Tetragonal Ba4IrRh3Sb4F4 from first principles

This crystal was derived from BaRhSbF (P4/nmm) by replacing 25% of the Rh by Ir in an ordered pattern.

We optimised the atoms and lattice with plane-wave r2SCAN in VASP, keeping the symmetry. For comparison we relaxed it with PBEsol (VASP) and the machine-learned potential PET-MAD-S 1.6.

Computing times, on virtual CPUs of a shared Intel Xeon server
Method | k-points | One run
r2SCAN (VASP) | 6×6×6 | not given
r2SCAN (GPAW) | 6×6×6 | 26 min on 8 CPUs
PBEsol (VASP) | 6×6×6 | not given
PET-MAD-S 1.6 | n/a | under 1 s on 1 CPU
PBEsol+DMFT (w2dynamics) | 6×6×6 | not given
One run is the wall time to compute the 16-atom cell from scratch, at fixed geometry with those k-points, plus any analysis of its bands, orbitals and charges, which differs between methods. DMFT's k-points and times are for primitive cells, which can have fewer atoms, and one run covers its bands and all the iterations of its loop.

The density of states is a broadened average over interpolated bands, and can be 20% or more from the value at the Fermi level itself.

The crystal is tetragonal, I-42m (No. 121), with a = 6.250 Å, c = 18.716 Å. Its sites are F 4e (0, 0, 0.2505), 4d (0, 1/2, 1/4); Ir 2a (0, 0, 0); Rh 2b (0, 0, 1/2), 4c (0, 1/2, 0); Sb 8i (0.251, 0.251, 0.0736); Ba 8i (0.251, 0.251, 0.3284).

Property | r2SCAN | PBEsol | PET-MAD-S 1.6
Formation energy (eV/atom) | −2.061 | −1.869 | −2.057
Volume per atom (Å³) | 22.85 | 22.05 | 22.84
Bulk modulus (GPa) | n/a | n/a | 54
Density of states within 0.4 eV of E_F (states/eV per atom) | 0.45 | 0.49 | n/a

It has no band gap in r2SCAN. Dynamical mean-field theory (PBEsol+DMFT in w2dynamics; U = 4.5 eV and J = 0.67 eV on Rh d; a static U of 12 eV on F p and 2 eV on Sb p) describes the paramagnet at 600 K. Such results depend on U and J, and some true Mott insulators stay metals. The paramagnet is a Fermi liquid. It has a mass enhancement of 1.1 and no large unscreened d moment.

At 0 K, PET-MAD-S 1.6 finds no imaginary vibration in a supercell of 64 atoms.